Orthorhombic Ru2CuAl from first principles

This crystal was built from Pt2CuAl (Pmmm) by replacing Pt by Ru.

Method
r2SCAN: meta-GGA DFT (our DFT code), gave the structure
HSE06: hybrid DFT (our DFT code), relaxed for itself

Computing times, on virtual CPUs of a shared AMD EPYC server
Method | k-points | One run
r2SCAN (our DFT code) | 13×11×7 | 40 s on 1 CPU
TM (VASP) | 13×11×7 | not given
LAK (VASP) | 13×11×7 | not given
HSE06 (our DFT code) | 11×9×6 | 58 s on 2 CPUs
One run is the wall time to compute the 4-atom cell from scratch, at fixed geometry with those k-points, plus any analysis of its bands, orbitals and charges, which differs between methods.

To within 0.02 Å, the relaxed crystal has the higher symmetry P4/mmm. A machine-learned potential finds that this structure, once disturbed, distorts and gains at least 23 meV per atom. In a test of crystals so near a higher symmetry, about one in twenty had stopped over 1 meV per atom short of its minimum. The plasma energy is the unscreened one, from the bands' slopes on the Fermi surface, which was sampled on a fine grid of its own, and not on the k-mesh. It is not the plasmon's energy, which is shifted by transitions between bands. Among metals that have been measured, Drude fits to optical data mostly come within 10% of such values for simple and noble metals. They are up to about 40% lower for transition metals and their compounds, and lower still for strongly correlated ones. The mean over directions is a root mean square. The product ρλ of resistivity and mean free path follows from the Fermi surface alone, which was sampled on a fine grid of its own, and not on the k-mesh. It assumes one mean free path λ for all electrons, and gives neither ρ nor λ by itself. The smaller it is, the less resistivity a thin film's or wire's surfaces add. As a guide to real films it is rough: among metals that have been measured, fits to resistivity against thickness match it for some, and are larger for most, at times tenfold. The mean over directions is a harmonic one. HSE06 tends to make a metal's bands too wide and its moments too large, so a GGA is often nearer to measurement.

Structure
{"space_group": "Pmmm (No. 47)", "abc_angstrom": [2.966, 2.969, 5.89], "angles": [90, 90, 90], "sites": [["Al", "1h", 0.5, 0.5, 0.5], ["Cu", "1f", 0.5, 0.5, 0], ["Ru", "2q", 0, 0, 0.2494]]}

Properties
Property | r2SCAN | HSE06
Formation energy (eV/atom) | −0.083 | −0.057
Volume per atom (Å³) | 12.97 | 12.91
Drude plasma energy (mean over directions), in eV | 6.71 | n/a
Resistivity times mean free path, ρλ (mean over directions), in 10⁻¹⁶ Ω m² | 5.10 | n/a

It has no band gap in r2SCAN, and the states at the Fermi level are mainly Ru d. It has none in HSE06 either.

Stability
At 0 K, PBEsol in our DFT code finds no imaginary vibration at the zone centre, though the machine-learned potential MACE-MPA-0 finds it unstable, with imaginary vibration in a supercell of 16 atoms (down to 70i cm⁻¹).